Relaxed structures: MgFe2O4

A uniaxial stress strained MgFe2O4 along [100]. Positive strain is tensile. The atoms and the rest of the lattice relaxed, so that the only stress is the imposed one.

MgFe2O4 (I41/amd), -0.8% uniaxial strain along [100], spin-polarized, relaxed in PBEsol (GPAW):
{"group": "Imma", "cell": {"a": 5.861, "b": 5.908, "c": 8.633}, "sites": [["Fe", "4a", 0, 0, 0], ["Fe", "4d", 0.25, 0.25, 0.75], ["Mg", "4e", 0, 0.25, 0.3742], ["O", "8h", 0, 0.0203, 0.7622], ["O", "8i", 0.2298, 0.25, 0.9881]]}

MgFe2O4 (I41/amd), -1.6% uniaxial strain along [100], spin-polarized, relaxed in PBEsol (GPAW):
{"group": "Imma", "cell": {"a": 5.813, "b": 5.906, "c": 8.676}, "sites": [["Fe", "4a", 0, 0, 0], ["Fe", "4d", 0.25, 0.25, 0.75], ["Mg", "4e", 0, 0.25, 0.3736], ["O", "8h", 0, 0.0196, 0.763], ["O", "8i", 0.2307, 0.25, 0.9874]]}

MgFe2O4 (I41/amd), -2.4% uniaxial strain along [100], spin-polarized, relaxed in PBEsol (GPAW):
{"group": "Imma", "cell": {"a": 5.766, "b": 5.905, "c": 8.718}, "sites": [["Fe", "4a", 0, 0, 0], ["Fe", "4d", 0.25, 0.25, 0.75], ["Mg", "4e", 0, 0.25, 0.3729], ["O", "8h", 0, 0.0188, 0.7638], ["O", "8i", 0.2316, 0.25, 0.9867]]}

MgFe2O4 (I41/amd), -2.4% uniaxial strain along [100], other dimensions held, spin-polarized, relaxed in PBEsol (GPAW):
{"group": "Imma", "cell": {"a": 5.766, "b": 5.908, "c": 8.591}, "sites": [["Fe", "4a", 0, 0, 0], ["Fe", "4d", 0.25, 0.25, 0.75], ["Mg", "4e", 0, 0.25, 0.3729], ["O", "8h", 0, 0.0197, 0.7622], ["O", "8i", 0.2306, 0.25, 0.988]]}
